Computed properties of SrIrIn2Ga2 (Pmma)

The starting structure is a calculated one from the Open Quantum Materials Database.

Method
Structure relaxed by r2SCAN in our DFT code. Relaxed separately: PBEsol (our DFT code) and the machine-learned potential PET-OMat-S.

Computing times, on virtual CPUs of a shared Intel Xeon server
Method | k-points | One run
r2SCAN (our DFT code) | 4×8×4 | 2.8 min on 2 CPUs
r2SCAN (VASP) | 4×8×4 | not given
PBEsol (our DFT code) | 4×8×4 | 2 min on 2 CPUs
HSE06 (our DFT code) | 4×8×4 | 3.6 min on 8 CPUs
PET-OMat-S | n/a | under 1 s on 1 CPU
One run is the wall time to compute the 12-atom cell from scratch, at fixed geometry with those k-points, plus any analysis of its bands, orbitals and charges, which differs between methods.

The density of states is a broadened average over interpolated bands, and can be 20% or more from the value at the Fermi level itself.

Structure
The crystal is orthorhombic (Pmma). Its primitive cell in POSCAR format:
SrIrIn2Ga2
1.0
8.3385 0 0
0 4.2556 0
0 0 7.3282
Ga Sr In Ir
4 2 4 2
Direct
0 0 0
0.5 0 0
0.25 0.5 0.0591
0.75 0.5 0.9409
0.25 0 0.3836
0.75 0 0.6164
0.0599 0.5 0.7034
0.9401 0.5 0.2966
0.4401 0.5 0.7034
0.5599 0.5 0.2966
0.25 0 0.8402
0.75 0 0.1598

Stability
At 0 K, PBEsol finds no imaginary vibration at the zone centre.

Properties
Property | Method and value
Formation energy (eV/atom) | r2SCAN gives −0.553, PBEsol gives −0.489, PET-OMat-S gives −0.453
Volume per atom (Å³) | r2SCAN gives 21.67, PBEsol gives 21.16, PET-OMat-S gives 22.31
Bulk modulus (GPa) | PBEsol gives 75, PET-OMat-S gives 63
Density of states within 0.4 eV of E_F (states/eV per atom) | r2SCAN gives 0.27, PBEsol gives 0.29
Shear modulus (GPa) | PBEsol gives 44, PET-OMat-S gives 38
Debye temperature from elasticity (K) | PBEsol gives 273, PET-OMat-S gives 255
Highest phonon at Γ (cm⁻¹) | PBEsol gives 317, PET-OMat-S gives 300

It has no band gap in r2SCAN. It has none in HSE06 either.